Trigonal Li2Mn3RhO8 from first principles

The starting structure is that of Li2NiMn3O8 (R-3m), with Ni replaced by Rh.

Method
VASP relaxed the atoms and the lattice in PBE+U, with PBE PAW potentials (Li_sv, O, Mn_pv, Rh_pv), a 520 eV cutoff, Gaussian smearing of 0.05 eV, U = 3.9 eV on Mn d and 5×5×5 k-points along the computed cell's own vectors. r2SCAN was run once at that geometry, with no U, from the same starting spins. The spins are collinear and spin–orbit coupling is left out, so no moment has an orbital part. An atom's moment is the part within a sphere round it, so the atoms' moments needn't add up to the cell's. In a test, such moments on V to Ni lay typically 0.2 to 0.4 μB from measured ordered moments. In a test, a search of spin orders like the one below ended with antiparallel spins for three in four known antiferromagnets, and with parallel ones for seven in eight ferromagnets.

Computing times, on virtual CPUs of a shared Intel Xeon server
Method | k-points | Work | Runs | Total CPU time
PBE+U (VASP) | 5×5×5 | 1 cell of 14 atoms, relaxed | 7 | 2.3 h
r2SCAN (VASP) | 5×5×5 | 1 cell of 14 atoms, fixed geometry | 1 | 17 min
A total includes any relaxation, mostly from another method's geometry, and further runs for band edges, spin states, other properties or references, whose cells and meshes can differ.

A machine-learned potential finds that the relaxed structure, once disturbed, distorts and gains about 8 meV per atom or more. In a metal, r2SCAN tends to overstate moments. The PBE+U formation energy is against the pure elements, each relaxed by the same method but with no U on Mn. It includes the fitted corrections of Wang et al. (2021) that the Materials Project uses: −0.687 eV for each O and −1.668 eV for each Mn. In a test on known compounds, such values lay typically 0.05 eV per atom from measured enthalpies, and over 0.18 in one case of ten. It doesn't show whether the crystal is stable against other compounds.

Structure
The crystal is trigonal (R-3m). Its 14-atom cell in JSON:
{"lattice_angstrom": [[2.9736, 1.7168, 4.856], [-2.9736, 1.7168, 4.856], [0.0, -3.4336, 4.856]], "species": ["Li", "Li", "O", "O", "O", "O", "O", "O", "O", "O", "Mn", "Mn", "Mn", "Rh"], "fractional": [[0.8758, 0.8758, 0.8758], [0.1242, 0.1242, 0.1242], [0.2576, 0.709, 0.2576], [0.26, 0.26, 0.26], [0.2576, 0.2576, 0.709], [0.709, 0.2576, 0.2576], [0.291, 0.7424, 0.7424], [0.7424, 0.7424, 0.291], [0.74, 0.74, 0.74], [0.7424, 0.291, 0.7424], [0.5, 0.0, 0.5], [0.0, 0.5, 0.5], [0.5, 0.5, 0.0], [0.5, 0.5, 0.5]]}

Spin moments in μB, in the same order of atoms:
PBE+U: 0.00 0.00 −0.10 −0.08 −0.10 −0.10 −0.10 −0.10 −0.08 −0.10 3.57 3.57 3.57 −0.11
r2SCAN: 0.00 0.00 −0.03 0.00 −0.03 −0.03 −0.03 −0.03 0.00 −0.03 3.31 3.31 3.31 0.01

Results
Net spin moment of the 14-atom cell: PBE+U gives 10.00 μB, r2SCAN gives 9.99 μB
Formation energy: PBE+U gives −1.925 eV/atom
Volume: PBE+U gives 10.62 Å³ per atom

In PBE+U the state given has parallel spins, and no gap or one of under 0.1 eV. Its spins started with sizes of 5 μB on Mn and 1 μB on Rh. The crystal was first relaxed from a start with parallel spins, and two other patterns of signs were then tried at that geometry. The first state is the one given. The nearest other had antiparallel spins that cancel, and lay 20 meV per atom of Mn above it. An order that wasn't tried may lie lower. The relaxation kept the symmetry of the atoms and their starting spins. Any distortions of under 0.02 Å were then averaged out.